Relaxed structures: Pd5Au4Ag2

Films of Pd5Au4Ag2 with (100) faces were cut to different thicknesses. Each has the bulk's composition, and bare surfaces. Indices refer to the conventional cell of the ordered crystal (P-1). The in-plane lattice was held at the bulk's, and all atoms relaxed.

The (100) surface of Pd5Au4Ag2 (P-1), 4.8 Å film, relaxed in r2SCAN:
11
Lattice="7.4872 -0.0047 0 -0.0246 4.9445 0 0 0 17.3802" pbc="T T F"
Au 6.466 0.256 6.708
Pd 3.907 1.007 7.42
Au 5.952 2.733 7.539
Pd 1.188 1.591 7.554
Ag 3.1 3.489 7.918
Pd 0.507 4.12 8.69
Ag 5.401 4.746 9.462
Au 2.574 0.556 9.841
Pd 7.337 1.699 9.827
Pd 4.618 2.283 9.96
Au 2.059 3.034 10.672

The (100) surface of Pd5Au4Ag2 (P-1), 4.8 Å film, relaxed in PBEsol:
11
Lattice="7.4209 -0.0012 0 -0.0221 4.8913 0 0 0 17.3802" pbc="T T F"
Au 6.386 0.163 6.693
Pd 3.811 0.933 7.284
Pd 1.13 1.582 7.522
Au 5.877 2.609 7.642
Ag 3.107 3.376 8.027
Pd 0.504 4.075 8.69
Ag 5.323 4.774 9.353
Au 2.575 0.649 9.738
Pd 7.322 1.676 9.858
Pd 4.641 2.325 10.096
Au 2.066 3.095 10.688

The (100) surface of Pd5Au4Ag2 (P-1), 9.5 Å film, relaxed in r2SCAN:
22
Lattice="7.4872 -0.0047 0 -0.0246 4.9445 0 0 0 22.1497" pbc="T T F"
Au 6.405 0.088 6.624
Pd 3.748 0.908 7.054
Pd 1.068 1.597 7.451
Au 5.889 2.558 7.714
Ag 3.151 3.36 8.085
Pd 0.534 4.097 8.657
Ag 5.325 0.017 9.167
Au 2.647 0.834 9.589
Pd 7.464 1.655 9.958
Pd 4.787 2.482 10.386
Au 2.117 3.299 10.856
Au 6.916 4.111 11.294
Pd 4.246 4.927 11.764
Pd 1.594 0.81 12.192
Au 6.41 1.631 12.56
Ag 3.732 2.448 12.983
Pd 1.012 3.317 13.493
Ag 5.882 4.05 14.065
Au 3.144 4.852 14.436
Pd 0.502 0.873 14.698
Pd 5.31 1.557 15.096
Au 2.653 2.377 15.526

The (100) surface of Pd5Au4Ag2 (P-1), 9.5 Å film, relaxed in PBEsol:
22
Lattice="7.4209 -0.0012 0 -0.0221 4.8913 0 0 0 22.1497" pbc="T T F"
Au 6.341 0.089 6.658
Pd 3.708 0.895 7.089
Pd 1.057 1.583 7.485
Au 5.832 2.529 7.754
Ag 3.128 3.32 8.128
Pd 0.529 4.055 8.674
Ag 5.278 0.017 9.18
Au 2.623 0.824 9.604
Pd 7.399 1.638 9.964
Pd 4.746 2.456 10.397
Au 2.097 3.263 10.859
Au 6.859 4.071 11.29
Pd 4.21 4.878 11.753
Pd 1.58 0.805 12.186
Au 6.355 1.618 12.546
Ag 3.7 2.426 12.97
Pd 1.006 3.281 13.476
Ag 5.829 4.014 14.022
Au 3.125 4.805 14.396
Pd 0.5 0.86 14.665
Pd 5.271 1.548 15.06
Au 2.637 2.353 15.492

The (100) surface of Pd5Au4Ag2 (P-1), 14.3 Å film, relaxed in r2SCAN:
33
Lattice="7.4872 -0.0047 0 -0.0246 4.9445 0 0 0 26.9193" pbc="T T F"
Au 6.437 0.092 6.597
Pd 3.784 0.915 7.031
Pd 1.092 1.606 7.41
Au 5.913 2.563 7.696
Ag 3.175 3.365 8.071
Pd 0.557 4.102 8.631
Ag 5.344 0.027 9.139
Au 2.658 0.848 9.55
Pd -0.007 1.667 9.946
Pd 4.799 2.487 10.381
Au 2.129 3.306 10.843
Au 6.926 4.119 11.253
Pd 4.263 0.001 11.727
Pd 1.589 0.811 12.156
Au 6.417 1.641 12.565
Ag 3.718 2.459 13.008
Pd 1.039 3.295 13.46
Ag 5.846 4.125 13.911
Au 3.172 -0.001 14.354
Pd 0.513 0.834 14.763
Pd 5.326 1.639 15.192
Au 2.639 2.465 15.667
Au 7.435 3.278 16.076
Pd 4.765 4.097 16.538
Pd 2.084 4.922 16.973
Au 6.931 0.792 17.369
Ag 4.245 1.612 17.78
Pd 1.52 2.488 18.289
Ag 6.389 3.219 18.848
Au 3.652 4.022 19.223
Pd 1.01 0.039 19.509
Pd 5.805 0.725 19.889
Au 3.152 1.548 20.322

The (100) surface of Pd5Au4Ag2 (P-1), 14.3 Å film, relaxed in PBEsol:
33
Lattice="7.4209 -0.0012 0 -0.0221 4.8913 0 0 0 26.9193" pbc="T T F"
Au 6.357 0.087 6.656
Pd 3.726 0.895 7.084
Pd 1.065 1.586 7.467
Au 5.839 2.528 7.758
Ag 3.138 3.319 8.132
Pd 0.54 4.052 8.668
Ag 5.282 0.022 9.176
Au 2.624 0.832 9.588
Pd 7.405 1.639 9.973
Pd 4.749 2.456 10.415
Au 2.103 3.266 10.866
Au 6.861 4.074 11.273
Pd 4.218 0.001 11.741
Pd 1.567 0.805 12.172
Au 6.355 1.625 12.574
Ag 3.685 2.435 13.016
Pd 1.031 3.26 13.46
Ag 5.797 4.083 13.904
Au 3.15 0.002 14.345
Pd 0.517 0.823 14.747
Pd 5.287 1.626 15.179
Au 2.622 2.444 15.647
Au 7.38 3.252 16.053
Pd 4.734 4.062 16.505
Pd 2.078 4.879 16.946
Au 6.881 0.795 17.331
Ag 4.222 1.605 17.743
Pd 1.522 2.467 18.251
Ag 6.345 3.199 18.787
Au 3.643 3.99 19.161
Pd 1.019 0.042 19.452
Pd 5.779 0.732 19.835
Au 3.148 1.54 20.263
